Relaxed structures from a DFT study of Si on O's site in HfZrO4 (Cmmm)

They can include metastable forms and reference structures, such as a clean host or a free molecule. Learned potentials proposed many of the starting structures, and made any amorphous part.

A periodic cell (Hf24O95SiZr24), relaxed in r2SCAN:
144
Lattice="-13.71 0 0 -6.855 -6.8707 9.7154 -6.855 6.8707 9.7154" pbc="T T T"
O -4.814 -0.004 0.034
Zr -3.429 0.02 1.646
Zr -9.833 -0.124 1.742
Hf -13.597 -0.054 3.237
O -11.548 -0.051 3.226
O -15.719 0.089 3.198
Hf -6.772 0.019 3.289
O -4.732 0.017 3.262
O -8.822 0.022 3.507
O -3.41 -2.068 4.805
O -13.655 -1.314 4.819
O -13.666 1.3 4.836
Zr -6.837 -3.436 4.857
O -10.319 -2.122 4.857
O -6.788 -1.343 4.869
Zr -17.066 0.046 4.87
Zr -10.333 0.019 4.905
O -6.791 1.319 4.899
O -17.131 2.135 4.878
O -10.326 2.123 4.887
Zr -13.698 3.413 4.857
Zr -6.835 3.435 4.861
O -8.22 -3.417 6.45
O -15.041 -3.329 6.429
O -5.524 -3.494 6.509
Hf -17.138 -3.354 6.466
O -12.379 -3.435 6.486
Hf -10.303 -3.409 6.475
Hf -6.851 -0.054 6.48
O -15.77 -0.017 6.491
Hf -13.698 -0.005 6.485
O -11.636 -0.007 6.54
O -8.926 -0.01 6.512
O -4.747 -0.022 6.466
O -15.054 3.438 6.474
O -12.373 3.426 6.479
Hf -10.28 3.437 6.487
O -8.203 3.38 6.474
O -5.503 3.42 6.488
Hf -17.136 3.49 6.508
O -16.895 -4.721 7.928
O -6.905 5.455 7.946
O -13.726 -5.553 8.091
O -7.099 -5.601 8.065
O -10.337 -4.745 8.095
Zr -6.93 -3.518 8.091
Zr -13.76 -3.439 8.095
O -17.165 -2.132 8.129
O -10.286 -2.112 8.116
O -6.888 -1.365 8.1
O -13.715 -1.32 8.099
Zr -17.157 -0.043 8.107
Zr -10.264 0.002 8.134
O -13.713 1.32 8.087
O -6.847 1.27 8.11
O -17.141 2.111 8.095
O -10.284 2.12 8.12
Zr -6.851 3.323 8.07
Zr -13.715 3.429 8.099
O -17.199 4.777 8.126
O -10.309 4.782 8.106
O -13.697 5.541 8.101
Hf -7.129 6.544 9.546
O -9.056 -6.784 9.698
Hf -17.177 -3.657 9.701
O -15.077 -3.462 9.713
O -19.256 -3.377 9.696
O -12.403 -3.438 9.726
Hf -10.332 -3.439 9.728
Hf -6.865 -0.059 9.711
O -18.504 -0.009 9.713
O -15.801 -0.003 9.717
Hf -13.721 -0.001 9.708
O -11.639 0.003 9.734
O -8.937 -0.011 9.747
O -19.24 3.445 9.719
Hf -17.154 3.419 9.706
O -15.067 3.425 9.704
O -12.382 3.458 9.735
Hf -10.307 3.452 9.716
O -8.205 3.495 9.689
O -15.775 6.815 9.651
Hf -13.706 6.863 9.707
O -8.232 -3.472 9.754
Si -18.716 -5.979 10.158
O -20.138 -5.589 11.132
O -10.327 -4.747 11.346
Zr -20.584 -3.368 11.332
Zr -13.776 -3.442 11.337
O -17.178 -2.157 11.303
O -10.288 -2.107 11.348
O -13.731 -1.329 11.319
Zr -17.154 -0.062 11.324
O -20.595 1.303 11.319
O -13.735 1.322 11.33
O -17.162 2.087 11.335
O -10.276 2.124 11.324
Zr -20.591 3.386 11.336
Zr -13.751 3.427 11.34
O -10.271 4.783 11.333
O -20.664 5.524 11.325
O -13.789 -5.566 11.358
O -20.588 -1.333 11.361
Zr -10.304 0.007 11.368
O -17.055 4.726 11.356
O -13.818 5.566 11.368
O -16.888 -4.769 11.511
O -21.91 -3.513 12.93
O -12.374 -3.462 12.938
O -19.229 -3.445 12.94
O -18.52 -0.015 12.942
Hf -13.733 -0.019 12.929
O -19.226 3.437 12.924
O -12.372 3.448 12.934
Hf -10.284 3.44 12.949
Hf -17.132 -3.402 12.963
O -15.043 -3.366 13.006
Hf -10.305 -3.427 12.969
O -22.671 0.012 12.975
Hf -20.598 0.021 12.977
O -15.822 -0.028 12.951
O -11.658 0.009 12.959
O -21.911 3.419 12.959
Hf -17.146 3.392 12.964
O -15.064 3.422 12.977
O -13.763 1.328 14.529
O -17.151 -2.099 14.616
O -10.31 -2.097 14.572
O -20.609 -1.336 14.562
O -13.725 -1.324 14.557
Zr -24.026 0.035 14.63
Zr -17.177 -0.005 14.565
O -20.603 1.32 14.588
O -17.166 2.106 14.587
O -10.299 2.142 14.564
Zr -20.549 3.425 14.573
Hf -13.773 0.039 16.124
O -22.717 -0.029 16.227
Hf -20.672 -0.026 16.202
O -18.561 0.006 16.163
O -15.871 -0.011 16.192
O -11.711 0.07 16.18
Zr -17.277 0.028 17.768
Zr -24.155 0.104 17.912

A periodic cell (Hf24O95SiZr24, charge +2), relaxed in r2SCAN:
144
Lattice="-13.71 0 0 -6.855 -6.8707 9.7154 -6.855 6.8707 9.7154" pbc="T T T"
O -4.843 -0.007 0.012
Zr -3.495 -0.013 1.641
Zr -10.007 -0.044 1.724
O -15.757 -0.012 3.197
O -11.588 0.004 3.23
Hf -6.814 0.002 3.273
O -4.761 -0.013 3.272
Hf -13.665 0.092 3.253
O -8.873 -0.048 3.416
O -13.689 -1.289 4.834
Zr -13.652 -3.395 4.887
Zr -6.84 -3.415 4.873
O -17.122 -2.112 4.869
O -10.3 -2.146 4.863
O -6.818 -1.299 4.899
Zr -17.086 -0.003 4.869
Zr -10.329 -0.036 4.898
O -13.696 1.343 4.858
O -6.816 1.359 4.858
O -17.134 2.116 4.865
O -10.298 2.092 4.86
O -12.361 3.451 6.44
Hf -10.26 -3.453 6.489
Hf -17.125 -3.437 6.477
O -15.044 -3.435 6.468
O -12.356 -3.419 6.492
O -8.192 -3.395 6.475
O -5.489 -3.394 6.483
O -15.778 0.012 6.49
Hf -13.705 0.001 6.49
O -11.635 -0.018 6.516
O -8.923 0.029 6.497
O -4.754 0.015 6.469
Hf -6.845 0.077 6.472
Hf -17.14 3.436 6.48
O -15.055 3.44 6.495
Hf -10.296 3.416 6.458
O -8.204 3.446 6.455
O -5.522 3.52 6.495
O -6.838 -5.446 7.945
Zr -6.941 3.558 8.029
O -13.728 -5.543 8.085
O -17.205 -4.793 8.11
O -10.31 -4.783 8.1
Zr -13.712 -3.423 8.106
Zr -6.831 -3.312 8.073
O -17.122 -2.126 8.1
O -10.256 -2.123 8.111
O -13.723 -1.318 8.094
O -6.859 -1.25 8.095
Zr -17.144 -0.015 8.097
Zr -10.266 -0.006 8.106
O -13.684 1.335 8.084
O -6.798 1.42 8.128
O -17.183 2.123 8.121
O -10.282 2.117 8.097
Zr -13.637 3.443 8.077
O -10.31 4.745 8.082
O -17.117 4.768 8.121
O -13.731 5.561 8.085
O -7.091 5.629 8.052
Hf -7.176 -6.513 9.548
Hf -13.742 -6.853 9.708
Hf -17.142 -3.456 9.722
O -15.066 -3.45 9.706
Hf -10.288 -3.453 9.715
O -8.186 -3.532 9.691
O -19.224 -3.411 9.707
O -12.368 -3.446 9.72
O -18.49 -0.023 9.706
O -15.796 0.021 9.712
Hf -13.71 0.016 9.704
O -11.627 -0.001 9.716
O -8.923 0.032 9.718
Hf -6.851 0.057 9.698
Hf -16.978 3.392 9.735
O -14.993 3.386 9.672
Hf -10.289 3.431 9.716
O -8.17 3.446 9.727
O -12.348 3.464 9.739
O -9.087 6.823 9.699
O -19.121 3.984 9.8
Si -18.967 5.672 10.224
O -20.388 5.62 11.249
O -20.549 -5.507 11.298
O -17.142 -4.809 11.317
O -10.293 -4.773 11.341
Zr -20.562 -3.366 11.332
Zr -13.731 -3.425 11.323
O -17.144 -2.142 11.336
O -10.252 -2.12 11.324
O -20.589 -1.283 11.318
O -13.733 -1.316 11.318
Zr -17.152 -0.037 11.321
Zr -10.282 -0.005 11.317
O -13.706 1.345 11.311
O -20.524 1.368 11.328
O -17.211 2.087 11.304
O -10.255 2.12 11.343
O -10.275 4.755 11.34
O -13.783 5.568 11.342
O -13.765 -5.556 11.352
Zr -20.671 3.386 11.409
Zr -13.723 3.459 11.357
O -16.763 4.653 11.419
O -21.913 -3.436 12.94
O -12.363 -3.424 12.932
Hf -10.283 -3.437 12.947
O -22.654 0.017 12.947
O -18.502 -0.014 12.941
O -15.808 0.021 12.932
Hf -13.732 0.033 12.912
O -11.645 -0.005 12.923
O -19.214 3.481 12.916
O -12.359 3.483 12.941
Hf -17.147 -3.476 12.954
O -19.233 -3.429 12.951
O -15.062 -3.45 12.953
Hf -20.572 0.004 12.97
O -15.023 3.337 13.003
Hf -17.113 3.38 12.977
Hf -10.31 3.439 12.962
O -21.909 3.497 12.97
Zr -13.686 -3.414 14.535
O -13.75 -1.312 14.521
Zr -17.137 -0.023 14.549
Zr -10.335 -0.005 14.527
O -13.697 1.336 14.546
Zr -20.597 -3.409 14.567
O -23.988 -2.115 14.57
O -17.135 -2.133 14.555
O -20.605 -1.305 14.564
O -20.577 1.35 14.56
O -17.15 2.084 14.6
O -10.302 2.11 14.571
O -18.539 -0.025 16.145
Hf -13.752 -0.007 16.112
O -11.668 -0.06 16.16
O -22.689 0.008 16.183
Hf -20.593 0.023 16.184
O -15.849 0.022 16.19
Zr -23.986 -0.014 17.721
Zr -17.269 -0.026 17.768
O -22.707 0.026 19.38

A periodic cell (Hf24O95SiZr24, charge +4), relaxed in r2SCAN:
144
Lattice="-13.71 0 0 -6.855 -6.8707 9.7154 -6.855 6.8707 9.7154" pbc="T T T"
O -4.8 -0.004 0.013
Zr -3.459 -0.014 1.643
Zr -9.981 0.183 1.768
O -15.723 -0.052 3.19
O -11.552 0.027 3.182
Hf -6.772 -0.011 3.263
O -4.737 -0.007 3.259
Hf -13.645 0.055 3.287
O -8.867 -0.03 3.359
O -13.656 -1.314 4.841
O -17.122 2.097 4.849
Zr -13.688 -3.43 4.903
Zr -6.913 -3.421 4.865
O -17.142 -2.135 4.875
O -10.335 -2.119 4.852
O -6.836 -1.309 4.881
Zr -17.067 -0.024 4.869
Zr -10.329 -0.007 4.927
O -13.676 1.313 4.852
O -6.822 1.34 4.854
O -10.286 2.115 4.851
Hf -17.146 3.44 6.426
Hf -17.157 -3.49 6.458
O -15.07 -3.456 6.478
O -12.373 -3.439 6.495
Hf -10.291 -3.423 6.511
O -8.22 -3.423 6.485
O -5.529 -3.435 6.454
O -15.772 -0.025 6.486
Hf -13.706 -0.016 6.51
O -11.628 -0.004 6.514
O -8.926 0.016 6.483
Hf -6.838 0.047 6.463
O -4.75 -0.01 6.452
O -15.059 3.429 6.486
O -12.361 3.436 6.458
Hf -10.294 3.416 6.484
O -8.197 3.463 6.473
O -5.519 3.474 6.489
O -6.804 -5.508 8.048
O -17.162 2.06 8.033
Zr -6.918 3.472 8.036
O -13.736 -5.556 8.1
O -17.197 -4.828 8.13
O -10.305 -4.771 8.09
Zr -13.727 -3.437 8.114
Zr -6.844 -3.366 8.078
O -17.146 -2.153 8.078
O -10.278 -2.117 8.111
O -13.718 -1.325 8.109
O -6.846 -1.294 8.08
Zr -17.152 -0.081 8.081
Zr -10.262 -0.002 8.12
O -13.701 1.327 8.091
O -6.807 1.374 8.13
O -10.271 2.114 8.101
Zr -13.655 3.44 8.065
O -17.124 4.714 8.142
O -10.293 4.757 8.097
O -13.721 5.551 8.093
O -6.871 5.6 8.15
Hf -7.072 -6.661 9.613
Hf -16.972 3.206 9.616
O -12.379 -3.461 9.725
Hf -10.293 -3.457 9.716
O -8.196 -3.502 9.7
O -19.225 -3.426 9.707
Hf -17.15 -3.427 9.695
O -15.077 -3.444 9.713
O -18.479 -0.001 9.706
Hf -13.707 0.013 9.716
O -11.621 0.01 9.72
O -8.917 0.005 9.718
Hf -6.845 -0.022 9.697
O -15.801 0.05 9.703
O -15.027 3.438 9.713
O -12.36 3.443 9.723
Hf -10.3 3.43 9.718
O -8.186 3.448 9.719
O -15.846 6.852 9.709
Hf -13.705 6.868 9.715
O -19.142 3.746 9.773
Si -18.814 5.297 10.377
O -17.419 4.854 11.234
O -20.269 5.487 11.241
O -20.519 -5.574 11.31
O -13.805 -5.564 11.35
O -10.284 -4.781 11.332
O -17.146 -4.736 11.334
Zr -20.564 -3.415 11.328
Zr -13.731 -3.426 11.329
O -17.142 -2.111 11.323
O -10.268 -2.127 11.322
O -20.564 -1.332 11.324
O -13.732 -1.318 11.324
Zr -17.143 -0.026 11.328
Zr -10.271 -0.015 11.322
O -20.55 1.294 11.33
O -13.716 1.336 11.334
O -17.152 2.133 11.332
O -10.245 2.115 11.343
O -10.286 4.753 11.338
O -13.733 5.556 11.343
Zr -20.764 3.266 11.426
Zr -13.691 3.441 11.351
O -21.909 -3.459 12.941
Hf -10.282 -3.454 12.929
O -12.366 -3.446 12.932
O -15.796 0.008 12.942
Hf -13.72 0.008 12.93
O -11.637 -0.006 12.927
O -19.27 3.411 12.914
O -15.116 3.493 12.918
O -19.225 -3.433 12.953
Hf -17.152 -3.38 12.99
O -15.068 -3.426 12.959
Hf -20.557 -0.052 12.984
O -22.642 -0.012 12.953
O -18.478 -0.006 12.956
Hf -17.193 3.385 13.009
O -12.397 3.444 12.968
Hf -10.347 3.436 12.963
O -21.952 3.463 12.998
Zr -13.69 -3.429 14.534
Zr -10.32 -0.014 14.513
Zr -20.593 -3.426 14.564
O -17.136 -2.105 14.589
O -10.288 -2.124 14.552
O -20.571 -1.331 14.586
O -13.707 -1.316 14.557
Zr -17.106 -0.008 14.559
O -20.573 1.319 14.561
O -13.726 1.329 14.566
O -17.159 2.12 14.566
O -10.307 2.088 14.56
Hf -13.707 -0.014 16.145
O -22.65 -0.027 16.171
Hf -20.547 0.019 16.192
O -18.494 0.002 16.162
O -15.796 0.005 16.212
O -11.62 -0.048 16.199
Zr -23.898 -0.056 17.707
Zr -17.222 -0.013 17.772
O -15.847 -0.001 19.422

A periodic cell (Hf24O95SiZr24, charge -1, atomic moments summing to 0.6 μB), relaxed in r2SCAN:
144
Lattice="-13.71 0 0 -6.855 -6.8707 9.7154 -6.855 6.8707 9.7154" pbc="T T T"
Zr -10.183 0.026 1.653
Zr -3.507 0.012 1.661
Hf -13.709 0.012 3.234
O -15.829 -0.051 3.252
O -11.642 0.03 3.259
Hf -6.866 -0.009 3.263
O -4.795 0.017 3.275
O -8.905 -0.023 3.356
O -10.328 -2.112 4.849
O -3.447 -2.103 4.828
O -13.695 -1.324 4.849
O -6.822 -1.344 4.871
Zr -17.13 -0.001 4.873
Zr -10.32 0.019 4.865
O -13.739 1.311 4.869
O -6.844 1.32 4.88
O -10.289 2.129 4.872
O -3.428 2.107 4.858
Zr -13.674 3.418 4.852
Zr -6.825 3.441 4.868
O -8.221 -3.41 6.437
O -15.029 -3.327 6.411
O -12.373 -3.462 6.485
O -5.514 -3.513 6.514
Hf -17.128 -3.396 6.48
Hf -10.302 -3.423 6.462
O -15.8 -0.04 6.493
Hf -13.722 -0.028 6.481
O -11.648 0.005 6.501
O -8.944 -0.012 6.488
Hf -6.865 -0.026 6.48
O -4.782 -0.024 6.493
Hf -17.129 3.418 6.485
O -15.048 3.428 6.459
O -12.361 3.42 6.488
Hf -10.273 3.435 6.481
O -8.197 3.407 6.478
O -5.5 3.426 6.511
O -16.754 -4.737 7.922
O -13.747 -5.567 8.081
O -7.122 -5.564 8.063
O -10.305 -4.752 8.084
Zr -13.767 -3.452 8.084
Zr -6.94 -3.496 8.083
O -17.187 -2.163 8.146
O -10.304 -2.114 8.093
O -6.863 -1.363 8.09
O -13.713 -1.335 8.104
Zr -17.152 -0.065 8.11
Zr -10.288 -0.004 8.096
O -13.727 1.314 8.094
O -6.869 1.284 8.111
O -17.136 2.087 8.099
O -10.275 2.115 8.107
Zr -13.727 3.421 8.09
Zr -6.865 3.371 8.093
O -17.099 4.744 8.089
O -10.293 4.767 8.1
O -13.714 5.543 8.068
O -6.932 5.495 8.075
Si -18.634 -5.981 9.648
O -9.093 -6.827 9.721
Hf -17.118 -3.681 9.729
O -19.249 -3.585 9.703
O -15.052 -3.437 9.719
O -12.397 -3.45 9.711
Hf -10.332 -3.44 9.714
O -8.245 -3.399 9.716
Hf -6.864 -0.08 9.713
O -18.5 -0.008 9.713
O -15.796 -0.022 9.716
Hf -13.717 -0.012 9.718
O -11.637 0.006 9.711
O -8.941 -0.02 9.711
O -19.224 3.432 9.711
Hf -17.144 3.42 9.717
O -15.056 3.431 9.717
O -12.373 3.433 9.71
Hf -10.298 3.442 9.717
O -8.206 3.455 9.721
Hf -7.141 6.644 9.734
O -15.735 6.749 9.733
Hf -13.692 6.845 9.717
O -11.66 6.862 9.705
O -13.726 -5.564 11.346
O -10.313 -4.753 11.344
Zr -20.639 -3.516 11.341
Zr -13.754 -3.452 11.347
O -17.194 -2.161 11.285
O -10.307 -2.114 11.332
O -20.566 -1.369 11.333
O -13.708 -1.335 11.327
Zr -17.156 -0.059 11.319
Zr -10.283 -0.004 11.327
O -20.571 1.281 11.317
O -13.724 1.313 11.339
O -17.135 2.092 11.331
O -10.278 2.114 11.324
Zr -20.565 3.361 11.339
Zr -13.718 3.421 11.336
O -17.133 4.751 11.332
O -10.304 4.767 11.33
O -20.874 -5.567 11.387
O -20.612 5.494 11.369
O -13.689 5.539 11.355
O -16.742 -4.728 11.523
O -19.218 -3.519 12.915
O -12.367 -3.457 12.948
O -22.649 -0.018 12.931
Hf -20.572 -0.038 12.944
O -18.485 -0.025 12.939
O -15.795 -0.04 12.933
O -11.647 0.001 12.918
O -21.907 3.408 12.948
O -19.21 3.424 12.925
Hf -17.131 3.439 12.936
O -12.362 3.418 12.944
O -21.923 -3.4 12.988
Hf -17.118 -3.382 12.96
Hf -10.293 -3.421 12.964
O -15.023 -3.312 13.019
Hf -13.718 -0.029 12.956
O -15.049 3.434 12.964
Hf -10.275 3.434 12.954
O -20.537 1.318 14.539
O -17.153 -2.096 14.61
O -10.323 -2.119 14.58
O -20.512 -1.347 14.557
O -13.685 -1.321 14.59
Zr -17.113 0.011 14.556
Zr -10.33 0.016 14.555
O -13.725 1.309 14.568
O -17.139 2.114 14.564
O -10.295 2.125 14.556
Zr -20.539 3.438 14.562
Zr -13.681 3.417 14.573
O -22.586 -0.011 16.019
Hf -20.543 -0.003 16.155
O -18.487 0.022 16.16
O -15.809 -0.032 16.176
Hf -13.672 0.01 16.214
O -11.615 0.005 16.173
Zr -23.766 -0.023 17.755
Zr -17.181 0.011 17.768

A periodic cell (Hf24O95SiZr24, charge +1, atomic moments summing to 0.6 μB), relaxed in r2SCAN:
144
Lattice="-13.71 0 0 -6.855 -6.8707 9.7154 -6.855 6.8707 9.7154" pbc="T T T"
O -4.782 -0.013 0.041
Zr -3.402 0.026 1.65
Zr -9.793 -0.321 1.78
O -11.509 -0.124 3.229
O -15.683 0.1 3.193
Hf -13.563 -0.059 3.273
Hf -6.742 0.05 3.295
O -4.706 0.023 3.256
O -8.805 0.095 3.487
O -10.281 -2.144 4.849
O -3.391 -2.043 4.783
O -13.642 -1.307 4.84
O -13.635 1.311 4.842
Zr -6.838 -3.419 4.86
O -6.798 -1.321 4.868
Zr -10.311 0.004 4.928
Zr -17.042 0.071 4.868
O -6.777 1.338 4.91
O -10.341 2.113 4.883
O -17.128 2.159 4.888
Zr -13.718 3.431 4.869
Hf -17.131 -3.333 6.418
O -15.033 -3.312 6.432
O -12.37 -3.427 6.498
Hf -10.294 -3.408 6.496
O -8.209 -3.418 6.467
O -5.514 -3.439 6.502
O -15.754 0.003 6.492
Hf -13.685 0.004 6.507
O -11.618 -0.016 6.546
O -8.918 -0.005 6.516
Hf -6.839 -0.03 6.487
O -4.738 -0.012 6.456
O -12.379 3.443 6.483
Hf -10.297 3.427 6.494
O -8.213 3.418 6.484
Hf -17.149 3.548 6.506
O -15.063 3.463 6.489
O -5.519 3.463 6.473
O -16.902 -4.688 7.889
O -6.849 5.519 8.046
O -6.953 -5.563 8.094
O -13.709 -5.546 8.098
O -10.313 -4.752 8.108
Zr -6.904 -3.45 8.095
Zr -13.754 -3.437 8.09
O -17.159 -2.092 8.095
O -10.266 -2.109 8.123
O -13.712 -1.319 8.113
O -6.878 -1.327 8.116
Zr -17.148 0.006 8.099
O -13.696 1.331 8.101
O -6.833 1.312 8.102
O -17.147 2.122 8.062
O -10.29 2.121 8.116
Zr -13.716 3.443 8.109
Zr -6.851 3.381 8.083
O -10.302 4.774 8.102
O -13.69 5.552 8.118
Zr -10.253 0.004 8.153
O -17.207 4.792 8.165
Hf -17.163 -3.508 9.604
Hf -7.042 6.705 9.6
Hf -13.685 -6.855 9.715
O -8.985 -6.802 9.7
O -15.084 -3.494 9.739
O -12.391 -3.425 9.715
Hf -10.318 -3.431 9.734
O -19.251 -3.322 9.713
Hf -20.562 0.012 9.719
O -18.487 -0.005 9.716
O -15.791 0.002 9.711
Hf -13.709 0.006 9.721
O -11.626 0.005 9.743
O -19.233 3.427 9.723
Hf -17.156 3.368 9.69
O -15.071 3.421 9.711
O -12.38 3.479 9.745
Hf -10.298 3.455 9.717
O -8.203 3.474 9.7
O -15.756 6.844 9.693
O -8.22 -3.477 9.753
O -8.925 0.014 9.758
Si -18.489 -5.727 10.4
O -20.054 -5.54 11.158
Zr -13.729 -3.427 11.334
Zr -20.598 -3.301 11.345
O -17.124 -2.176 11.313
O -10.277 -2.099 11.35
O -13.73 -1.321 11.338
Zr -17.132 -0.071 11.332
O -20.575 1.334 11.34
O -13.723 1.334 11.339
O -17.151 2.05 11.337
O -10.28 2.134 11.329
Zr -20.581 3.424 11.334
Zr -13.745 3.437 11.345
O -10.256 4.791 11.325
O -20.597 5.571 11.311
O -13.716 -5.548 11.356
O -17.339 -4.876 11.426
O -10.319 -4.742 11.35
O -20.59 -1.288 11.36
Zr -10.295 0.017 11.389
O -17.083 4.637 11.361
O -13.884 5.587 11.387
O -21.916 -3.496 12.937
Hf -13.715 0.004 12.943
O -19.218 3.43 12.939
O -12.37 3.476 12.935
Hf -10.278 3.459 12.935
O -15.086 -3.487 12.953
O -19.244 -3.393 12.953
Hf -17.162 -3.418 12.977
O -12.381 -3.428 12.959
Hf -10.305 -3.413 12.976
O -22.657 0.035 12.99
Hf -20.584 0.046 12.991
O -18.501 -0.019 12.954
O -15.807 -0.012 12.965
O -11.645 0.018 12.98
Hf -17.147 3.307 12.994
O -21.9 3.449 12.959
O -15.065 3.406 12.981
Zr -13.724 -3.428 14.577
O -17.15 -2.129 14.58
O -10.294 -2.07 14.571
O -20.607 -1.321 14.572
O -13.742 -1.318 14.566
Zr -17.158 -0.027 14.574
O -20.588 1.333 14.607
O -13.735 1.337 14.559
O -17.164 2.079 14.627
O -10.295 2.164 14.558
Zr -20.546 3.429 14.579
Zr -24.004 0.056 14.653
Hf -13.738 0.037 16.143
Hf -20.659 -0.026 16.214
O -18.534 -0.015 16.176
O -15.835 -0.016 16.211
O -11.685 0.064 16.205
O -22.699 -0.012 16.252
Zr -17.249 0.018 17.774
Zr -24.145 0.158 17.96

A periodic cell (Hf24O95SiZr24, charge +3, atomic moments summing to 0.6 μB), relaxed in r2SCAN:
144
Lattice="-13.71 0 0 -6.855 -6.8707 9.7154 -6.855 6.8707 9.7154" pbc="T T T"
O -4.796 0.003 0.022
Zr -3.442 0.016 1.648
Zr -9.954 -0.183 1.746
O -11.559 -0.044 3.236
O -15.723 0.057 3.201
Hf -13.622 -0.064 3.29
Hf -6.782 0.027 3.276
O -4.733 0.019 3.263
O -8.857 0.092 3.407
O -17.122 -2.093 4.857
O -10.279 -2.115 4.858
O -13.684 -1.318 4.868
O -6.817 -1.334 4.858
Zr -17.065 0.028 4.872
Zr -10.314 0.013 4.912
O -13.665 1.316 4.85
O -6.815 1.32 4.901
O -17.134 2.141 4.882
O -10.33 2.133 4.87
Zr -13.692 3.429 4.903
Zr -6.903 3.425 4.872
Hf -17.143 -3.434 6.439
O -5.515 -3.472 6.494
O -15.056 -3.426 6.493
O -12.361 -3.43 6.465
Hf -10.288 -3.407 6.489
O -8.197 -3.427 6.473
O -15.768 0.027 6.494
Hf -13.696 0.019 6.511
O -11.625 0.009 6.527
O -8.916 -0.014 6.507
Hf -6.836 -0.049 6.478
O -4.747 0.013 6.46
O -12.373 3.446 6.498
Hf -10.29 3.437 6.511
O -8.216 3.437 6.493
O -5.524 3.445 6.462
Hf -17.157 3.497 6.47
O -15.069 3.464 6.487
Zr -6.913 -3.487 8.048
O -17.168 -2.057 8.047
O -6.973 -5.579 8.077
O -13.712 -5.546 8.101
O -17.107 -4.702 8.145
O -10.291 -4.748 8.098
Zr -13.658 -3.434 8.075
O -10.271 -2.111 8.113
O -6.806 -1.368 8.14
O -13.701 -1.325 8.1
Zr -10.259 0.006 8.121
Zr -17.147 0.081 8.085
O -13.717 1.332 8.113
O -6.839 1.3 8.089
O -10.281 2.125 8.113
O -17.142 2.157 8.083
Zr -13.725 3.445 8.119
Zr -6.845 3.375 8.088
O -17.215 4.826 8.138
O -10.303 4.779 8.104
O -6.786 5.521 8.061
O -13.723 5.558 8.105
Hf -16.983 -3.21 9.639
Hf -7.044 6.701 9.612
Hf -13.703 -6.863 9.719
O -8.982 -6.832 9.712
O -8.178 -3.451 9.735
O -15.026 -3.425 9.722
O -12.354 -3.439 9.728
Hf -10.29 -3.431 9.725
O -18.479 0.008 9.713
O -15.8 -0.036 9.709
Hf -13.706 -0.003 9.719
O -11.625 0 9.727
O -8.918 0.001 9.731
Hf -6.846 0.02 9.704
O -19.227 3.425 9.718
Hf -17.154 3.431 9.706
O -15.076 3.452 9.717
O -12.378 3.465 9.732
Hf -10.293 3.455 9.722
O -8.198 3.483 9.703
O -19.136 -3.783 9.78
Si -18.75 -5.389 10.377
O -17.365 -4.802 11.226
O -20.22 -5.517 11.272
O -13.732 -5.548 11.344
O -10.289 -4.747 11.347
O -17.152 -2.114 11.345
O -10.256 -2.11 11.348
O -20.541 -1.305 11.335
O -13.715 -1.33 11.336
Zr -17.142 0.03 11.335
Zr -10.278 0.015 11.333
O -20.568 1.329 11.335
O -13.732 1.327 11.327
O -17.145 2.114 11.332
O -10.274 2.13 11.332
Zr -20.572 3.422 11.334
Zr -13.733 3.439 11.338
O -17.141 4.725 11.344
O -10.277 4.784 11.337
O -20.547 5.568 11.309
Zr -13.682 -3.433 11.356
Zr -20.704 -3.293 11.415
O -13.799 5.572 11.364
O -15.101 -3.49 12.924
O -19.252 -3.409 12.937
O -15.801 0.003 12.95
Hf -13.722 0 12.933
O -11.639 0.013 12.942
O -12.367 3.451 12.94
Hf -10.283 3.458 12.938
O -21.933 -3.469 12.978
Hf -17.177 -3.398 13.008
O -12.384 -3.442 12.974
Hf -10.327 -3.431 12.967
O -22.644 0.013 12.957
Hf -20.565 0.044 12.986
O -18.488 0.012 12.957
O -19.228 3.437 12.959
Hf -17.154 3.389 12.995
O -15.068 3.431 12.966
O -21.912 3.457 12.951
Zr -10.314 0.02 14.54
Zr -13.694 3.438 14.547
O -17.156 -2.116 14.565
O -10.295 -2.085 14.566
O -20.585 -1.319 14.572
O -13.734 -1.329 14.553
Zr -17.127 0.007 14.565
O -20.578 1.331 14.59
O -13.725 1.324 14.556
O -17.139 2.108 14.599
O -10.283 2.132 14.56
Zr -20.59 3.43 14.572
Hf -13.726 0.012 16.139
O -22.672 0.035 16.202
Hf -20.573 -0.012 16.203
O -18.507 0.005 16.173
O -15.816 -0.029 16.204
O -11.646 0.058 16.178
Zr -17.217 0.019 17.784
Zr -23.966 0.064 17.751
O -22.683 0.007 19.405
